Relaxed structures: Sr2Ta2O7

The amount of Sc in Sr2Ta2O7 was varied, by putting it in place of one Sr atom (6-fold site) in cells of 44 and 22 atoms. In each cell the atoms and the lattice relaxed.

Sc substituting for Sr (6-fold site) in Sr2Ta2O7 (Cmcm), 12.5% Sc, relaxed in r2SCAN:
44
Lattice="3.9416 -0.0008 5.6095 3.9416 -0.0008 -5.6095 1.9679 13.4981 0" pbc="T T T"
Ta 3.941 1.469 -4.186
Ta 5.906 9.161 -4.215
O 6.077 10.777 -2.897
O 3.889 2.745 -2.756
O 6.272 7.932 -2.805
O 5.785 13.495 -2.791
O 3.967 5.697 -2.75
Sr 1.981 1.476 -1.402
Sr 5.899 1.475 -1.402
O 5.908 4.079 -1.402
O 1.977 4.181 -1.402
Ta 3.945 4.395 -1.402
Sc 7.866 7.377 -1.402
Sr 3.955 7.94 -1.402
O 3.94 11.901 -1.402
Ta 5.931 11.977 -1.402
O 7.879 12.332 -1.402
O 3.967 5.697 -0.055
O 7.858 5.68 -0.118
O 0.126 0.002 -0.011
O 3.889 2.745 -0.049
O 7.938 2.742 -0.045
O 1.602 7.923 -0.006
O 6.272 7.932 0
O 5.785 13.495 -0.013
O 1.8 10.781 0.091
O 6.077 10.777 0.092
O 3.938 9.288 0.959
O 5.913 1.311 1.271
Sr 3.939 12.013 1.348
Ta 3.941 1.469 1.381
Sr 1.971 5.746 1.373
Sr 5.913 5.745 1.431
Ta 5.906 9.161 1.41
O 1.972 1.312 1.534
Sr 7.88 12.012 1.456
O 7.88 9.288 1.846
O 5.742 10.78 2.714
O 4.068 0.001 2.816
O 3.996 2.743 2.849
O 5.544 7.922 2.81
O 3.917 5.681 2.923
Ta 3.941 4.269 4.207
Ta 5.891 11.997 4.207

Sc substituting for Sr (6-fold site) in Sr2Ta2O7 (Cmcm), 12.5% Sc, relaxed in PBEsol:
44
Lattice="3.93 -0.0011 5.5858 3.93 -0.0011 -5.5858 1.9613 13.4698 0" pbc="T T T"
Ta 3.929 1.458 -4.167
Ta 5.888 9.145 -4.198
O 6.07 10.754 -2.891
O 6.255 7.91 -2.788
O 5.744 13.464 -2.777
O 3.869 2.739 -2.74
O 3.959 5.695 -2.745
Sr 1.975 1.486 -1.396
Sr 5.88 1.483 -1.396
O 5.89 4.06 -1.396
O 1.972 4.178 -1.396
Ta 3.934 4.386 -1.396
Sc 7.841 7.349 -1.396
Sr 3.947 7.904 -1.396
O 3.927 11.844 -1.396
Ta 5.91 11.956 -1.396
O 7.854 12.327 -1.396
O 3.869 2.739 -0.053
O 7.832 5.673 -0.109
O 0.149 0.001 -0.012
O 7.924 2.733 -0.047
O 3.959 5.695 -0.048
O 1.593 7.901 -0.012
O 6.255 7.91 -0.005
O 5.744 13.464 -0.016
O 1.783 10.759 0.096
O 6.07 10.754 0.098
O 3.926 9.266 0.946
O 5.896 1.3 1.239
Sr 3.925 11.976 1.335
Ta 3.929 1.458 1.375
Sr 1.966 5.769 1.363
Sr 5.896 5.768 1.429
Ta 5.888 9.145 1.405
Sr 7.855 11.975 1.458
O 1.966 1.301 1.554
O 7.856 9.265 1.847
O 5.713 10.758 2.697
O 4.079 0 2.805
O 3.994 2.734 2.84
O 5.523 7.9 2.805
O 3.902 5.675 2.902
Ta 3.929 4.258 4.189
Ta 5.874 11.978 4.189

Sc substituting for Sr (6-fold site) in Sr2Ta2O7 (Cmcm), 25% Sc, relaxed in r2SCAN:
22
Lattice="3.9452 0 0 0 0 5.5944 1.9726 -13.3901 0" pbc="T T T"
O 3.945 -2.711 0.093
O 3.945 -12.018 1.399
Ta 1.973 -11.932 1.399
Sr 3.945 -7.733 1.399
Ta 3.945 -4.344 1.399
O 1.973 -4.203 1.399
Sr 1.973 -1.517 1.399
O 3.945 -2.711 2.704
O 1.973 -13.357 2.822
O 1.973 -10.585 2.833
O 1.973 -7.62 2.919
O 3.945 -5.592 2.87
Sr 3.945 -11.951 4.196
O 3.945 -9.21 4.196
Ta 1.973 -9.137 4.196
Sc 1.973 -6.063 4.196
Ta 3.945 -1.497 4.196
O 1.973 -1.346 4.196
O 1.973 -7.62 5.472
O 3.945 -5.592 5.521
O 1.973 -13.357 5.57
O 1.973 -10.585 5.558

Sc substituting for Sr (6-fold site) in Sr2Ta2O7 (Cmcm), 25% Sc, relaxed in PBEsol:
22
Lattice="3.9369 0 0 0 0 5.5725 1.9685 -13.3711 0" pbc="T T T"
O 3.937 -2.708 0.097
O 3.937 -12.005 1.393
Ta 1.968 -11.922 1.393
Sr 3.937 -7.68 1.393
Ta 3.937 -4.332 1.393
O 1.968 -4.199 1.393
Sr 1.968 -1.53 1.393
O 3.937 -2.708 2.689
O 1.968 -13.339 2.813
O 1.968 -10.575 2.825
O 1.968 -7.605 2.902
O 3.937 -5.59 2.864
Sr 3.937 -11.928 4.179
O 3.937 -9.199 4.179
Ta 1.968 -9.126 4.179
Sc 1.968 -6.064 4.179
Ta 3.937 -1.487 4.179
O 1.968 -1.348 4.179
O 1.968 -13.339 5.546
O 1.968 -10.575 5.534
O 1.968 -7.605 5.457
O 3.937 -5.59 5.494
